Relaxed structures: Nb14WMn

One point defect at a time was put into Nb14WMn: Nb vacancy (site 2 of 5); Mn-on-Nb antisite (site 4 of 5). The perfect cell has 32 atoms. Its lattice was held, and the atoms relaxed.

Nb14WMn (P4/mmm), relaxed in r2SCAN:
{"group": "P4/mmm", "cell": {"a": 6.505, "c": 6.556}, "sites": [["Mn", "1d", 0.5, 0.5, 0.5], ["Nb", "1a", 0, 0, 0], ["Nb", "1c", 0.5, 0.5, 0], ["Nb", "2e", 0, 0.5, 0.5], ["Nb", "2f", 0, 0.5, 0], ["Nb", "8r", 0.253, 0.253, 0.2575], ["W", "1b", 0, 0, 0.5]]}

Nb14WMn (P4/mmm), relaxed in PBEsol:
{"group": "P4/mmm", "cell": {"a": 6.453, "c": 6.486}, "sites": [["Mn", "1d", 0.5, 0.5, 0.5], ["Nb", "1a", 0, 0, 0], ["Nb", "1c", 0.5, 0.5, 0], ["Nb", "2e", 0, 0.5, 0.5], ["Nb", "2f", 0, 0.5, 0], ["Nb", "8r", 0.2527, 0.2527, 0.2565], ["W", "1b", 0, 0, 0.5]]}

A neutral Nb vacancy (site 2 of 5) in Nb14WMn (P4/mmm), 32-atom cell, relaxed in r2SCAN:
{"group": "I4/mmm", "cell": {"a": 9.199, "c": 13.112}, "sites": [["Mn", "4e", 0, 0, 0.2503], ["Nb", "2b", 0, 0, 0.5], ["Nb", "4c", 0, 0.5, 0], ["Nb", "8f", 0.25, 0.25, 0.25], ["Nb", "8h", 0.2467, 0.2467, 0.5], ["Nb", "16n", 0, 0.2354, 0.1259], ["Nb", "16n", 0, 0.2529, 0.3705], ["W", "4d", 0, 0.5, 0.25]]}

A neutral Nb vacancy (site 2 of 5) in Nb14WMn (P4/mmm), 32-atom cell, relaxed in PBEsol:
{"group": "I4/mmm", "cell": {"a": 9.126, "c": 12.972}, "sites": [["Mn", "4e", 0, 0, 0.2513], ["Nb", "2b", 0, 0, 0.5], ["Nb", "4c", 0, 0.5, 0], ["Nb", "8f", 0.25, 0.25, 0.25], ["Nb", "8h", 0.2468, 0.2468, 0.5], ["Nb", "16n", 0, 0.2366, 0.1255], ["Nb", "16n", 0, 0.2524, 0.3709], ["W", "4d", 0, 0.5, 0.25]]}

A neutral Mn-on-Nb antisite (site 4 of 5) in Nb14WMn (P4/mmm), 32-atom cell, relaxed in r2SCAN:
{"group": "Fmmm", "cell": {"a": 13.009, "b": 13.009, "c": 13.112}, "sites": [["Mn", "4a", 0, 0, 0], ["Mn", "8c", 0, 0.25, 0.25], ["Nb", "4b", 0, 0, 0.5], ["Nb", "8e", 0.25, 0.25, 0], ["Nb", "8f", 0.25, 0.25, 0.25], ["Nb", "8g", 0.2483, 0, 0.5], ["Nb", "8h", 0, 0.2497, 0.5], ["Nb", "8i", 0, 0, 0.2497], ["Nb", "32p", 0.1206, 0.123, 0.1247], ["Nb", "32p", 0.1242, 0.1275, 0.3699], ["W", "8d", 0.25, 0, 0.25]]}

A neutral Mn-on-Nb antisite (site 4 of 5) in Nb14WMn (P4/mmm), 32-atom cell, relaxed in PBEsol:
{"group": "Fmmm", "cell": {"a": 12.906, "b": 12.906, "c": 12.972}, "sites": [["Mn", "4a", 0, 0, 0], ["Mn", "8c", 0, 0.25, 0.25], ["Nb", "4b", 0, 0, 0.5], ["Nb", "8e", 0.25, 0.25, 0], ["Nb", "8f", 0.25, 0.25, 0.25], ["Nb", "8g", 0.2494, 0, 0.5], ["Nb", "8h", 0, 0.2496, 0], ["Nb", "8i", 0, 0, 0.2493], ["Nb", "32p", 0.121, 0.1233, 0.1248], ["Nb", "32p", 0.1242, 0.1272, 0.3706], ["W", "8d", 0.25, 0, 0.25]]}
